Relaxed structures: Ta4Nb3VC8

One point defect at a time was put into Ta4Nb3VC8: V-on-Nb antisite (site 1 of 2); C interstitial. The perfect cell has 32 atoms. Its lattice was held, and the atoms relaxed.

Ta4Nb3VC8 (P2/m), relaxed in r2SCAN:
{"group": "P2/m", "cell": {"a": 6.281, "b": 3.144, "c": 8.864, "beta": 90.06}, "sites": [["C", "2m", 0.0023, 0, 0.7461], ["C", "2m", 0.4969, 0, 0.7474], ["C", "2n", 0.2447, 0.5, 0.5009], ["C", "2n", 0.2467, 0.5, 0.9984], ["Nb", "1d", 0.5, 0, 0], ["Nb", "2n", 0.2471, 0.5, 0.2537], ["Ta", "1a", 0, 0, 0], ["Ta", "1g", 0.5, 0, 0.5], ["Ta", "2n", 0.2463, 0.5, 0.746], ["V", "1c", 0, 0, 0.5]]}

Ta4Nb3VC8 (P2/m), relaxed in PBEsol:
{"group": "P2/m", "cell": {"a": 6.241, "b": 3.125, "c": 8.81, "beta": 90.07}, "sites": [["C", "2m", 0.0017, 0, 0.7454], ["C", "2m", 0.4976, 0, 0.7478], ["C", "2n", 0.2431, 0.5, 0.5006], ["C", "2n", 0.2473, 0.5, 0.9987], ["Nb", "1d", 0.5, 0, 0], ["Nb", "2n", 0.2476, 0.5, 0.2531], ["Ta", "1a", 0, 0, 0], ["Ta", "1g", 0.5, 0, 0.5], ["Ta", "2n", 0.247, 0.5, 0.7466], ["V", "1c", 0, 0, 0.5]]}

A neutral V-on-Nb antisite (site 1 of 2) in Ta4Nb3VC8 (P2/m), 32-atom cell, relaxed in r2SCAN:
{"group": "C2/m", "cell": {"a": 12.561, "b": 6.288, "c": 10.858, "beta": 125.28}, "sites": [["C", "4i", 0.1222, 0.5, 0.747], ["C", "4i", 0.1224, 0, 0.7469], ["C", "4i", 0.1226, 0, 0.2479], ["C", "4i", 0.1249, 0.5, 0.2527], ["C", "8j", 0.122, 0.25, 0.499], ["C", "8j", 0.1239, 0.2456, 0.9986], ["Nb", "2b", 0, 0.5, 0], ["Nb", "8j", 0.2482, 0.2514, 0.7481], ["Ta", "4i", 0.248, 0, 0], ["Ta", "4i", 0.25, 0.5, 0.4999], ["Ta", "8j", 0.0001, 0.2488, 0.2521], ["V", "2a", 0, 0, 0], ["V", "2c", 0, 0, 0.5], ["V", "2d", 0, 0.5, 0.5]]}

A neutral V-on-Nb antisite (site 1 of 2) in Ta4Nb3VC8 (P2/m), 32-atom cell, relaxed in PBEsol:
{"group": "C2/m", "cell": {"a": 12.482, "b": 6.25, "c": 10.791, "beta": 125.27}, "sites": [["C", "4i", 0.1221, 0, 0.7462], ["C", "4i", 0.1224, 0.5, 0.7462], ["C", "4i", 0.1224, 0.5, 0.2468], ["C", "4i", 0.1251, 0, 0.2523], ["C", "8j", 0.1214, 0.25, 0.4993], ["C", "8j", 0.1236, 0.255, 0.999], ["Nb", "2a", 0, 0, 0], ["Nb", "8j", 0.2485, 0.2488, 0.7483], ["Ta", "4i", 0.2488, 0.5, 0], ["Ta", "4i", 0.2498, 0.5, 0.4996], ["Ta", "8j", 0.0001, 0.2511, 0.2518], ["V", "2b", 0, 0.5, 0], ["V", "2c", 0, 0, 0.5], ["V", "2d", 0, 0.5, 0.5]]}

A neutral C interstitial in Ta4Nb3VC8 (P2/m), 32-atom cell, relaxed in r2SCAN:
33
Lattice="0 -6.2885 0 6.2805 -3.1442 0.0098 -0.0044 3.1442 8.8642" pbc="T T T"
Nb 3.151 -6.289 0.011
C 1.546 -4.718 0.031
C 1.546 -1.57 0.031
C 3.039 -6.288 2.249
C 6.204 -6.288 2.161
Ta 1.501 -4.723 2.239
Nb 4.644 -4.693 2.191
C 3.059 -3.144 2.227
C 6.241 -3.144 2.227
Ta 1.501 -1.565 2.239
Nb 4.644 -1.595 2.191
V 5.784 -6.289 4.113
C 4.645 -4.723 4.398
C 4.645 -1.566 4.398
V 0.04 0 4.45
C 1.388 -4.511 4.46
Ta 3.272 -3.144 4.456
C 1.388 -1.778 4.46
Ta 2.978 0 4.462
C 1.075 -3.144 5.173
C 0.088 -3.144 6.359
Ta 4.75 -4.716 6.608
Ta 4.75 -1.572 6.608
C -0.004 0 6.617
C 3.219 0 6.645
C 3.227 -3.144 6.667
Nb 1.623 -1.486 6.703
Nb 1.623 1.486 6.703
C 4.726 -4.725 8.819
C 4.726 -1.563 8.819
Nb 3.121 0 8.846
Ta -0.001 -3.144 8.857
Ta 6.271 -3.144 8.865

A neutral C interstitial in Ta4Nb3VC8 (P2/m), 32-atom cell, relaxed in PBEsol:
33
Lattice="0 -6.2503 0 6.2411 -3.1251 0.0102 -0.0037 3.1251 8.8102" pbc="T T T"
Nb 3.126 -6.25 0.014
C 1.54 -4.688 0.031
C 1.54 -1.562 0.031
C 6.159 -6.25 2.149
C 3.025 -6.25 2.23
Ta 1.489 -4.691 2.223
Nb 4.614 -4.665 2.175
C 3.041 -3.125 2.213
C 6.197 -3.125 2.218
Ta 1.489 -1.559 2.223
Nb 4.614 -1.585 2.175
V 5.765 -6.25 4.092
C 4.628 -4.693 4.367
C 1.374 -4.487 4.437
Ta 3.246 -3.125 4.424
C 1.374 -1.763 4.437
C 4.628 -1.558 4.367
V 0.011 0 4.42
Ta 2.974 0 4.427
C 1.085 -3.125 5.158
C 0.089 -3.125 6.327
Ta 4.72 -4.689 6.567
C 3.201 -3.125 6.631
Ta 4.72 -1.562 6.567
C 0.004 0 6.567
C 3.193 0 6.606
Nb 1.618 -1.485 6.669
Nb 1.618 1.485 6.669
C 4.691 -4.695 8.768
Ta -0.002 -3.125 8.793
Ta 6.23 -3.125 8.803
C 4.691 -1.555 8.768
Nb 3.104 0 8.8
